Relaxed structures: TiV

The crystal structure of TiV was changed from P-6m2 to CuPt type, Cmmm or CsCl type. The composition was held, and the atoms and the lattice relaxed within each structure's symmetry.

TiV (P-6m2), unstable to distortion according to a learned potential, relaxed in PBE (VASP):
{"group": "P-6m2", "cell": {"a": 2.785, "c": 4.608}, "sites": [["Ti", "1a", 0, 0, 0], ["V", "1d", "1/3", "2/3", 0.5]]}
